Crystal record: Rb4AuI2Cl (P2/m)

Rb4AuI2Cl was modelled from Cs4AuBr2Cl (P2/m) by replacing Br by I, then replacing Cs by Rb.

Method
We optimised the atoms and lattice with plane-wave r2SCAN in our DFT code, keeping the symmetry. We then ran the hybrid HSE06 (Quantum ESPRESSO) on the result. For comparison we relaxed it with PBEsol (our DFT code).

Computing times, on virtual CPUs of a shared AMD EPYC server
Method | k-points | One run
r2SCAN (our DFT code) | 3×5×3 | 49 s on 1 CPU
PBEsol (our DFT code) | 3×5×3 | 36 s on 1 CPU
r2SCAN+D3(BJ)-ATM+SOC (our DFT code) | 3×5×3 | 63 s on 2 CPUs
mTASK (VASP) | 3×5×3 | not given
HSE06 (Quantum ESPRESSO) | 2×3×2 | not given
HISS (our DFT code) | 2×3×2 | 67 s on 1 CPU
One run is the wall time to compute the 8-atom cell from scratch, at fixed geometry with those k-points, plus any analysis of its bands, orbitals and charges, which differs between methods.

The HSE06 k-mesh misses a band edge, which was reached by a step of 0.46 eV along the r2SCAN bands. Spin-orbit coupling is left out of the properties listed below, though the crystal holds I. The formation energy's elemental references include the I2 molecule.

Structure
data_Rb4AuI2Cl
_symmetry_space_group_name_H-M 'P2/m'
_symmetry_Int_Tables_number 10
_cell_length_a 8.683
_cell_length_b 5.008
_cell_length_c 8.702
_cell_angle_alpha 90
_cell_angle_beta 109.37
_cell_angle_gamma 90
loop_
_atom_site_label
_atom_site_fract_x
_atom_site_fract_y
_atom_site_fract_z
Cl1 0 0.5 0.5
I1 0.5 0.5 0
I2 0.5 0 0.5
Rb1 0.2259 0 0.7355
Rb2 0.2299 0.5 0.2505
Au1 0 0 0

Stability
At 0 K, r2SCAN finds a vibration that is very soft or unstable.

Properties
Property | r2SCAN | HSE06 | PBEsol
Band gap (eV) | 3.73 | 4.06 | 3.39
Formation energy (eV/atom) | −1.531 | n/a | −1.320
Volume per atom (Å³) | 44.62 | n/a | 42.88
Bulk modulus (GPa) | n/a | n/a | 12
Mean electronic permittivity | 2.78 | n/a | 3.00

In r2SCAN the gap is nearly direct. mTASK in the program VASP disagrees on the band gap, giving 5.96 eV.